Relaxed structures: ZnGeN2

One point defect at a time was put into ZnGeN2: Zn-on-Ge antisite; Zn vacancy; H interstitial. The perfect cell has 36 atoms. Its lattice was held, and the atoms relaxed.

A neutral Zn vacancy in ZnGeN2 (P3m1), 36-atom cell, spin-polarized, relaxed in PBEsol (VASP):
{"group": "R3m", "cell": {"a": 9.515, "c": 15.866}, "sites": [["Ge", "9b", 0.1095, 0.219, 0.3402], ["Ge", "9b", 0.1107, 0.2214, 0.008], ["Ge", "9b", 0.111, 0.5555, 0.3394], ["N", "3a", 0, 0, 0.301], ["N", "3a", 0, 0, 0.628], ["N", "3a", 0, 0, 0.9613], ["N", "9b", 0.108, 0.554, 0.1217], ["N", "9b", 0.108, 0.554, 0.7862], ["N", "9b", 0.1105, 0.221, 0.786], ["N", "18c", 0.0008, 0.3336, 0.2949], ["Zn", "3a", 0, 0, 0.496], ["Zn", "3a", 0, 0, 0.8312], ["Zn", "18c", 0.0054, 0.3373, 0.8308]]}
